Relaxed structures: CoI2O6

Films of CoI2O6 were cut with (001) or (100) faces. Each has the bulk's composition, and bare surfaces. The in-plane lattice was held at the bulk's, and all atoms relaxed.

CoI2O6 (P21), spin-polarized, relaxed in HSE06:
{"group": "P2_1", "cell": {"a": 5.521, "b": 5.289, "c": 9.392, "beta": 90.21}, "sites": [["Co", "2a", 0.2317, 0.5029, 0.2467], ["I", "2a", 0.2633, 0.932, 0.5655], ["I", "2a", 0.2725, 0.3993, 0.9], ["O", "2a", 0.0145, 0.2798, 0.3795], ["O", "2a", 0.095, 0.2122, 0.7765], ["O", "2a", 0.1473, 0.2924, 0.0665], ["O", "2a", 0.3411, 0.725, 0.4193], ["O", "2a", 0.4503, 0.7168, 0.1002], ["O", "2a", 0.465, 0.7914, 0.6952]]}

The (001) surface of CoI2O6 (P21), 9.3 Å film, spin-polarized, relaxed in HSE06:
18
Lattice="5.5223 0 0 0 5.2883 0 0 0 21.036" pbc="T T F"
O 1.859 0.975 5.686
I 1.545 4.567 6.067
O 5.378 4.494 6.708
O 2.569 4.289 7.537
Co 4.252 5.276 8.187
O 0.258 1.322 8.483
O 2.887 1.075 9.46
I 1.42 2.123 9.582
O 4.654 4.18 9.857
O 0.801 1.536 11.179
I 4.035 4.767 11.454
O 2.568 3.719 11.576
O 5.198 3.966 12.553
Co 1.203 2.632 12.849
O 2.886 1.645 13.499
O 0.078 1.85 14.328
I 3.91 1.923 14.969
O 3.596 3.619 15.35

The (001) surface of CoI2O6 (P21), 9.3 Å film, spin-polarized, relaxed in PBEsol:
18
Lattice="5.4204 0 0 0 5.0111 0 0 0 21.036" pbc="T T F"
O 1.881 0.955 5.74
I 1.523 4.259 6.147
O 5.192 4.215 6.744
O 2.53 4.009 7.688
Co 4.179 0.006 8.214
O 0.259 1.261 8.429
O 2.921 1.053 9.502
I 1.39 2.108 9.6
O 4.623 3.941 9.834
O 0.731 1.436 11.202
I 3.965 4.613 11.435
O 2.434 3.559 11.534
O 5.096 3.767 12.607
Co 1.176 2.511 12.822
O 2.825 1.503 13.348
O 0.162 1.709 14.292
I 3.832 1.753 14.889
O 3.474 3.46 15.296

The (001) surface of CoI2O6 (P21), 9.3 Å film, spin-polarized, relaxed in r2SCAN:
18
Lattice="5.5071 0 0 0 5.0948 0 0 0 21.036" pbc="T T F"
O 1.854 0.991 5.76
I 1.53 4.37 6.101
O 5.322 4.282 6.731
O 2.558 4.076 7.591
Co 4.227 5.084 8.192
O 0.259 1.273 8.455
O 2.912 1.079 9.439
I 1.406 2.106 9.576
O 4.637 4.003 9.857
O 0.804 1.456 11.179
I 4.034 4.654 11.46
O 2.529 3.627 11.597
O 5.182 3.821 12.581
Co 1.213 2.536 12.844
O 2.882 1.529 13.445
O 0.119 1.735 14.305
I 3.91 1.822 14.935
O 3.586 3.539 15.276

The (100) surface of CoI2O6 (P21), 10.8 Å film, spin-polarized, relaxed in HSE06:
36
Lattice="5.2883 0 0 0 9.3894 0 0 0 23.4649" pbc="T T F"
O 1.599 3.158 6.194
O 1.203 5.799 7.039
O 0.361 9.085 6.961
I 3.978 0.364 7.167
I 2.287 4.357 7.288
Co 0.132 7.217 7.957
O 3.517 8.287 8.13
O 4.047 1.692 8.354
O 1.785 3.729 8.917
O 4.343 5.757 8.949
O 1.111 7.335 9.691
O 1.705 0.624 9.847
Co 2.813 2.331 10.142
I 5.158 5.205 10.469
I 2.235 8.461 10.578
O 4.139 3.749 10.792
O 3.91 0.824 11.357
O 4.347 6.31 11.654
O 1.702 3.021 11.811
O 1.266 8.507 12.108
O 1.495 5.583 12.673
I 4.88 0.871 12.887
I 2.514 4.127 12.995
Co 0.169 7.001 13.323
O 4.35 8.708 13.617
O 3.756 1.996 13.774
O 1.699 3.575 14.515
O 4.429 5.602 14.548
O 1.403 7.64 15.111
O 0.873 1.044 15.335
Co 2.776 2.115 15.507
I 4.931 4.974 16.177
I 1.333 8.968 16.298
O 3.847 3.533 16.426
O 3.005 0.247 16.504
O 4.243 6.174 17.271

The (100) surface of CoI2O6 (P21), 10.8 Å film, spin-polarized, relaxed in PBEsol:
36
Lattice="5.0111 0 0 0 9.294 0 0 0 23.4649" pbc="T T F"
O 1.346 3.18 6.266
O 0.442 9.053 6.986
O 1.21 5.915 7.1
I 3.773 0.469 7.23
I 2.162 4.319 7.376
Co 0.117 7.184 8.007
O 3.467 8.226 8.288
O 3.79 1.844 8.433
O 4.074 5.688 8.921
O 1.603 3.689 9.039
O 1.054 7.217 9.701
O 1.614 0.638 9.827
Co 2.648 2.315 10.168
I 4.934 5.186 10.485
I 2.245 8.382 10.579
O 3.865 3.703 10.842
O 3.733 0.845 11.321
O 4.041 6.324 11.656
O 1.536 2.913 11.809
O 1.227 8.392 12.144
O 1.359 5.533 12.623
I 4.75 0.855 12.886
I 2.428 4.05 12.98
Co 0.142 6.922 13.297
O 4.12 8.598 13.638
O 3.559 2.019 13.764
O 4.109 5.548 14.426
O 1.569 3.548 14.544
O 1.285 7.393 15.032
O 0.962 1.01 15.177
Co 2.623 2.053 15.458
I 4.667 4.917 16.089
I 1.267 8.768 16.235
O 3.715 3.322 16.365
O 2.948 0.184 16.479
O 3.851 6.057 17.199

The (100) surface of CoI2O6 (P21), 10.8 Å film, spin-polarized, relaxed in r2SCAN:
36
Lattice="5.0948 0 0 0 9.4391 0 0 0 23.4649" pbc="T T F"
O 1.337 3.177 6.226
O 0.507 9.181 7.018
O 1.205 5.87 7.059
I 3.913 0.428 7.16
I 2.173 4.32 7.299
Co 0.152 7.278 7.942
O 3.429 8.353 8.08
O 3.902 1.739 8.393
O 4.133 5.828 8.922
O 1.656 3.712 8.95
O 1.078 7.379 9.683
O 1.623 0.633 9.87
Co 2.691 2.337 10.158
I 4.964 5.27 10.454
I 2.232 8.511 10.562
O 3.937 3.799 10.777
O 3.83 0.887 11.339
O 4.127 6.385 11.644
O 1.579 2.996 11.821
O 1.282 8.494 12.126
O 1.389 5.582 12.688
I 4.779 0.87 12.903
I 2.417 4.111 13.011
Co 0.143 7.044 13.307
O 4.17 8.748 13.595
O 3.626 2.002 13.782
O 1.586 3.553 14.543
O 4.203 5.669 14.515
O 1.354 7.642 15.072
O 0.882 1.028 15.384
Co 2.699 2.102 15.523
I 4.721 5.06 16.166
I 1.365 8.953 16.305
O 3.055 0.199 16.447
O 3.753 3.511 16.406
O 3.884 6.204 17.239
